Relaxed structures: GaAl3O6

In GaAl3O6, one Al atom in 12 (site 2 of 3) was replaced by Si, Ge or Pb. All runs used one cell of 40 atoms, in which the atoms and the lattice relaxed.

Si substituting for Al (site 2 of 3) in GaAl3O6 (R3), 1 in 12, relaxed in PBEsol (VASP):
{"group": "R3", "cell": {"a": 9.701, "c": 13.165}, "sites": [["Al", "3a", 0, 0, 0.3577], ["Al", "3a", 0, 0, 0.848], ["Al", "9b", 0.1655, 0.3345, 0.6869], ["Al", "9b", 0.167, 0.3346, 0.4816], ["Al", "9b", 0.1672, 0.8317, 0.1808], ["Ga", "3a", 0, 0, 0.64], ["Ga", "9b", 0.1666, 0.335, 0.9692], ["O", "9b", 0.0013, 0.3464, 0.7529], ["O", "9b", 0.0043, 0.8456, 0.7534], ["O", "9b", 0.0045, 0.8389, 0.0913], ["O", "9b", 0.0096, 0.6531, 0.2505], ["O", "9b", 0.0122, 0.1891, 0.5835], ["O", "9b", 0.0122, 0.1501, 0.2474], ["O", "9b", 0.1674, 0.6789, 0.0865], ["O", "9b", 0.1769, 0.487, 0.5833], ["Si", "3a", 0, 0, 0.1523]]}

Ge substituting for Al (site 2 of 3) in GaAl3O6 (R3), 1 in 12, relaxed in PBEsol (VASP):
{"group": "R3", "cell": {"a": 9.739, "c": 13.176}, "sites": [["Al", "3a", 0, 0, 0.3538], ["Al", "3a", 0, 0, 0.8498], ["Al", "9b", 0.0046, 0.5012, 0.3522], ["Al", "9b", 0.1664, 0.8329, 0.4806], ["Al", "9b", 0.1686, 0.338, 0.1824], ["Ga", "3a", 0, 0, 0.6423], ["Ga", "9b", 0.1653, 0.8316, 0.9737], ["Ge", "3a", 0, 0, 0.1406], ["O", "9b", 0.0009, 0.8465, 0.7529], ["O", "9b", 0.0037, 0.3458, 0.7546], ["O", "9b", 0.0089, 0.6535, 0.2488], ["O", "9b", 0.0109, 0.1593, 0.2534], ["O", "9b", 0.012, 0.8174, 0.0836], ["O", "9b", 0.0141, 0.187, 0.584], ["O", "9b", 0.1706, 0.6777, 0.0869], ["O", "9b", 0.1748, 0.487, 0.5846]]}

Pb substituting for Al (site 2 of 3) in GaAl3O6 (R3), 1 in 12, spin-polarized, relaxed in PBEsol (VASP):
{"group": "R3", "cell": {"a": 9.836, "c": 13.199}, "sites": [["Al", "3a", 0, 0, 0.3518], ["Al", "3a", 0, 0, 0.8508], ["Al", "9b", 0.0012, 0.5015, 0.1466], ["Al", "9b", 0.0105, 0.5043, 0.3521], ["Al", "9b", 0.1708, 0.3429, 0.1831], ["Ga", "3a", 0, 0, 0.643], ["Ga", "9b", 0.1654, 0.8279, 0.9722], ["O", "9b", 0.0054, 0.3457, 0.7568], ["O", "9b", 0.0109, 0.6527, 0.2478], ["O", "9b", 0.0137, 0.7947, 0.0821], ["O", "9b", 0.0138, 0.1645, 0.2559], ["O", "9b", 0.0149, 0.1863, 0.5851], ["O", "9b", 0.1526, 0.1506, 0.7538], ["O", "9b", 0.1679, 0.1591, 0.4212], ["O", "9b", 0.1752, 0.4885, 0.5882], ["Pb", "3a", 0, 0, 0.1199]]}
